Relaxed structures: Pd2AuSnSb

In Pd2AuSnSb, one Sn atom in 6 was replaced by Al, Ga or Pb. All runs used one cell of 30 atoms, in which the atoms and the lattice relaxed.

Pd2AuSnSb (P3m1), relaxed in HSE06:
{"group": "P3m1", "cell": {"a": 4.485, "c": 5.652}, "sites": [["Au", "1c", "2/3", "1/3", 0.0134], ["Pd", "1a", 0, 0, 0.7809], ["Pd", "1c", "2/3", "1/3", 0.5012], ["Sb", "1a", 0, 0, 0.2693], ["Sn", "1b", "1/3", "2/3", 0.6852]]}

Pd2AuSnSb (P3m1), relaxed in HSE12s:
{"group": "P3m1", "cell": {"a": 4.479, "c": 5.65}, "sites": [["Au", "1c", "2/3", "1/3", 0.0129], ["Pd", "1a", 0, 0, 0.7818], ["Pd", "1c", "2/3", "1/3", 0.5007], ["Sb", "1a", 0, 0, 0.2704], ["Sn", "1b", "1/3", "2/3", 0.6842]]}

Al substituting for Sn in Pd2AuSnSb (P3m1), 1 in 6, relaxed in r2SCAN:
{"group": "P31m", "cell": {"a": 7.725, "c": 11.333}, "sites": [["Al", "1a", 0, 0, 0.1572], ["Au", "3c", 0, 0.6615, 0.4917], ["Au", "3c", 0, 0.662, 0.9954], ["Pd", "3c", 0, 0.318, 0.1127], ["Pd", "3c", 0, 0.33, 0.6082], ["Pd", "3c", 0, 0.6648, 0.7505], ["Pd", "3c", 0, 0.6792, 0.2473], ["Sb", "3c", 0, 0.3288, 0.3645], ["Sb", "3c", 0, 0.3342, 0.8686], ["Sn", "1a", 0, 0, 0.6616], ["Sn", "2b", "1/3", "2/3", 0.1533], ["Sn", "2b", "1/3", "2/3", 0.654]]}

Al substituting for Sn in Pd2AuSnSb (P3m1), 1 in 6, relaxed in PBEsol:
{"group": "P31m", "cell": {"a": 7.68, "c": 11.219}, "sites": [["Al", "1a", 0, 0, 0.1536], ["Au", "3c", 0, 0.6619, 0.4922], ["Au", "3c", 0, 0.665, 0.9955], ["Pd", "3c", 0, 0.3196, 0.1136], ["Pd", "3c", 0, 0.3302, 0.6091], ["Pd", "3c", 0, 0.665, 0.75], ["Pd", "3c", 0, 0.6779, 0.2471], ["Sb", "3c", 0, 0.3294, 0.3649], ["Sb", "3c", 0, 0.3353, 0.8686], ["Sn", "1a", 0, 0, 0.661], ["Sn", "2b", "1/3", "2/3", 0.1527], ["Sn", "2b", "1/3", "2/3", 0.6534]]}

Al substituting for Sn in Pd2AuSnSb (P3m1), 1 in 6, relaxed in HSE06:
{"group": "P31m", "cell": {"a": 7.713, "c": 11.288}, "sites": [["Al", "1a", 0, 0, 0.1565], ["Au", "3c", 0, 0.6608, 0.4915], ["Au", "3c", 0, 0.662, 0.9947], ["Pd", "3c", 0, 0.3192, 0.1131], ["Pd", "3c", 0, 0.3303, 0.609], ["Pd", "3c", 0, 0.6656, 0.7501], ["Pd", "3c", 0, 0.6777, 0.2473], ["Sb", "3c", 0, 0.3282, 0.364], ["Sb", "3c", 0, 0.3339, 0.8675], ["Sn", "1a", 0, 0, 0.6606], ["Sn", "2b", "1/3", "2/3", 0.1551], ["Sn", "2b", "1/3", "2/3", 0.6555]]}

Al substituting for Sn in Pd2AuSnSb (P3m1), 1 in 6, relaxed in HSE12s:
{"group": "P31m", "cell": {"a": 7.703, "c": 11.28}, "sites": [["Al", "1a", 0, 0, 0.8418], ["Au", "3c", 0, 0.3388, 0.5084], ["Au", "3c", 0, 0.3391, 0.0052], ["Pd", "3c", 0, 0.3231, 0.7524], ["Pd", "3c", 0, 0.3343, 0.2497], ["Pd", "3c", 0, 0.6695, 0.3914], ["Pd", "3c", 0, 0.6813, 0.8872], ["Sb", "3c", 0, 0.6667, 0.133], ["Sb", "3c", 0, 0.6716, 0.6365], ["Sn", "1a", 0, 0, 0.3396], ["Sn", "2b", "1/3", "2/3", 0.344], ["Sn", "2b", "1/3", "2/3", 0.8446]]}

Ga substituting for Sn in Pd2AuSnSb (P3m1), 1 in 6, relaxed in r2SCAN:
{"group": "P31m", "cell": {"a": 7.723, "c": 11.349}, "sites": [["Au", "3c", 0, 0.6529, 0.9948], ["Au", "3c", 0, 0.6651, 0.492], ["Ga", "1a", 0, 0, 0.1637], ["Pd", "3c", 0, 0.3151, 0.1123], ["Pd", "3c", 0, 0.3323, 0.6077], ["Pd", "3c", 0, 0.6663, 0.7505], ["Pd", "3c", 0, 0.6727, 0.248], ["Sb", "3c", 0, 0.3295, 0.8684], ["Sb", "3c", 0, 0.3331, 0.3646], ["Sn", "1a", 0, 0, 0.6564], ["Sn", "2b", "1/3", "2/3", 0.1507], ["Sn", "2b", "1/3", "2/3", 0.6566]]}

Ga substituting for Sn in Pd2AuSnSb (P3m1), 1 in 6, relaxed in PBEsol:
{"group": "P31m", "cell": {"a": 7.679, "c": 11.226}, "sites": [["Au", "3c", 0, 0.6556, 0.995], ["Au", "3c", 0, 0.665, 0.4925], ["Ga", "1a", 0, 0, 0.1631], ["Pd", "3c", 0, 0.3162, 0.1128], ["Pd", "3c", 0, 0.3321, 0.6085], ["Pd", "3c", 0, 0.6662, 0.7499], ["Pd", "3c", 0, 0.6726, 0.2477], ["Sb", "3c", 0, 0.3306, 0.8683], ["Sb", "3c", 0, 0.3333, 0.3647], ["Sn", "1a", 0, 0, 0.6564], ["Sn", "2b", "1/3", "2/3", 0.1504], ["Sn", "2b", "1/3", "2/3", 0.6557]]}

Ga substituting for Sn in Pd2AuSnSb (P3m1), 1 in 6, relaxed in HSE06:
{"group": "P31m", "cell": {"a": 7.716, "c": 11.294}, "sites": [["Au", "3c", 0, 0.6554, 0.9942], ["Au", "3c", 0, 0.6639, 0.4918], ["Ga", "1a", 0, 0, 0.1613], ["Pd", "3c", 0, 0.3182, 0.1128], ["Pd", "3c", 0, 0.3323, 0.6088], ["Pd", "3c", 0, 0.6671, 0.75], ["Pd", "3c", 0, 0.6719, 0.248], ["Sb", "3c", 0, 0.3301, 0.8673], ["Sb", "3c", 0, 0.3322, 0.3641], ["Sn", "1a", 0, 0, 0.6559], ["Sn", "2b", "1/3", "2/3", 0.1532], ["Sn", "2b", "1/3", "2/3", 0.6577]]}

Ga substituting for Sn in Pd2AuSnSb (P3m1), 1 in 6, relaxed in HSE12s:
{"group": "P31m", "cell": {"a": 7.706, "c": 11.287}, "sites": [["Au", "3c", 0, 0.6556, 0.9943], ["Au", "3c", 0, 0.6639, 0.4919], ["Ga", "1a", 0, 0, 0.1615], ["Pd", "3c", 0, 0.3185, 0.1125], ["Pd", "3c", 0, 0.3323, 0.6084], ["Pd", "3c", 0, 0.6671, 0.7502], ["Pd", "3c", 0, 0.6716, 0.2482], ["Sb", "3c", 0, 0.3302, 0.8668], ["Sb", "3c", 0, 0.332, 0.3636], ["Sn", "1a", 0, 0, 0.6563], ["Sn", "2b", "1/3", "2/3", 0.1539], ["Sn", "2b", "1/3", "2/3", 0.6583]]}

Pb substituting for Sn in Pd2AuSnSb (P3m1), 1 in 6, relaxed in r2SCAN:
{"group": "P31m", "cell": {"a": 7.807, "c": 11.362}, "sites": [["Au", "3c", 0, 0.3285, 0.0071], ["Au", "3c", 0, 0.3333, 0.5054], ["Pb", "1a", 0, 0, 0.8398], ["Pd", "3c", 0, 0.3323, 0.2512], ["Pd", "3c", 0, 0.3452, 0.7486], ["Pd", "3c", 0, 0.6577, 0.8945], ["Pd", "3c", 0, 0.666, 0.3905], ["Sb", "3c", 0, 0.6674, 0.632], ["Sb", "3c", 0, 0.6692, 0.1342], ["Sn", "1a", 0, 0, 0.3467], ["Sn", "2b", "1/3", "2/3", 0.3439], ["Sn", "2b", "1/3", "2/3", 0.8427]]}

Pb substituting for Sn in Pd2AuSnSb (P3m1), 1 in 6, relaxed in PBEsol:
{"group": "P31m", "cell": {"a": 7.763, "c": 11.229}, "sites": [["Au", "3c", 0, 0.6674, 0.4946], ["Au", "3c", 0, 0.6691, 0.9932], ["Pb", "1a", 0, 0, 0.1598], ["Pd", "3c", 0, 0.3344, 0.6105], ["Pd", "3c", 0, 0.3405, 0.1074], ["Pd", "3c", 0, 0.6565, 0.2505], ["Pd", "3c", 0, 0.6677, 0.7484], ["Sb", "3c", 0, 0.3307, 0.8661], ["Sb", "3c", 0, 0.3332, 0.3677], ["Sn", "1a", 0, 0, 0.6519], ["Sn", "2b", "1/3", "2/3", 0.1558], ["Sn", "2b", "1/3", "2/3", 0.6557]]}

Pb substituting for Sn in Pd2AuSnSb (P3m1), 1 in 6, relaxed in HSE06:
{"group": "P31m", "cell": {"a": 7.799, "c": 11.304}, "sites": [["Au", "3c", 0, 0.6668, 0.4941], ["Au", "3c", 0, 0.6705, 0.9926], ["Pb", "1a", 0, 0, 0.1617], ["Pd", "3c", 0, 0.3339, 0.61], ["Pd", "3c", 0, 0.3413, 0.1068], ["Pd", "3c", 0, 0.6562, 0.2509], ["Pd", "3c", 0, 0.6675, 0.7486], ["Sb", "3c", 0, 0.3309, 0.8648], ["Sb", "3c", 0, 0.3333, 0.3666], ["Sn", "1a", 0, 0, 0.6548], ["Sn", "2b", "1/3", "2/3", 0.1575], ["Sn", "2b", "1/3", "2/3", 0.6575]]}

Pb substituting for Sn in Pd2AuSnSb (P3m1), 1 in 6, relaxed in HSE12s:
{"group": "P31m", "cell": {"a": 7.789, "c": 11.295}, "sites": [["Au", "3c", 0, 0.3295, 0.0072], ["Au", "3c", 0, 0.3332, 0.5058], ["Pb", "1a", 0, 0, 0.8381], ["Pd", "3c", 0, 0.3325, 0.2512], ["Pd", "3c", 0, 0.3436, 0.7488], ["Pd", "3c", 0, 0.6588, 0.8934], ["Pd", "3c", 0, 0.6661, 0.3904], ["Sb", "3c", 0, 0.6664, 0.6339], ["Sb", "3c", 0, 0.669, 0.1358], ["Sn", "1a", 0, 0, 0.3443], ["Sn", "2b", "1/3", "2/3", 0.3416], ["Sn", "2b", "1/3", "2/3", 0.8424]]}
